Relaxed structures: LiCoO2

The crystal structure of LiCoO2 was changed from R-3m to P4/mmm or P63mc. The composition was held, and the atoms and the lattice relaxed within each structure's symmetry.

LiCoO2 (R-3m), relaxed in LDA+U (GPAW):
{"group": "R-3m", "cell": {"a": 2.783, "c": 13.851}, "sites": [["Co", "3b", 0, 0, 0.5], ["Li", "3a", 0, 0, 0], ["O", "6c", 0, 0, 0.2395]]}

LiCoO2 (P4/mmm), spin-polarized, relaxed in PBEsol (VASP):
{"group": "P4/mmm", "cell": {"a": 2.88, "c": 3.744}, "sites": [["Co", "1d", 0.5, 0.5, 0.5], ["Li", "1a", 0, 0, 0], ["O", "1b", 0, 0, 0.5], ["O", "1c", 0.5, 0.5, 0]]}

LiCoO2 (P4/mmm), spin-polarized, relaxed in LDA+U (GPAW) (doubtful):
{"group": "P4/mmm", "cell": {"a": 2.917, "c": 3.775}, "sites": [["Co", "1d", 0.5, 0.5, 0.5], ["Li", "1a", 0, 0, 0], ["O", "1b", 0, 0, 0.5], ["O", "1c", 0.5, 0.5, 0]]}

LiCoO2 (P63mc), relaxed in PBEsol (VASP):
{"group": "P6_3mc", "cell": {"a": 2.801, "c": 9.381}, "sites": [["Co", "2b", "1/3", "2/3", 0.5003], ["Li", "2b", "1/3", "2/3", 0.7584], ["O", "2a", 0, 0, 0.3924], ["O", "2b", "1/3", "2/3", 0.1078]]}

LiCoO2 (P63mc), relaxed in LDA+U (GPAW):
{"group": "P6_3mc", "cell": {"a": 2.77, "c": 9.406}, "sites": [["Co", "2b", "1/3", "2/3", 0.5006], ["Li", "2b", "1/3", "2/3", 0.7573], ["O", "2a", 0, 0, 0.3922], ["O", "2b", "1/3", "2/3", 0.1088]]}

LiCoO2 (P63mc), relaxed in PBE (CP2K):
{"group": "P6_3mc", "cell": {"a": 2.841, "c": 9.548}, "sites": [["Co", "2b", "1/3", "2/3", 0.5004], ["Li", "2b", "1/3", "2/3", 0.7585], ["O", "2a", 0, 0, 0.3921], ["O", "2b", "1/3", "2/3", 0.1079]]}
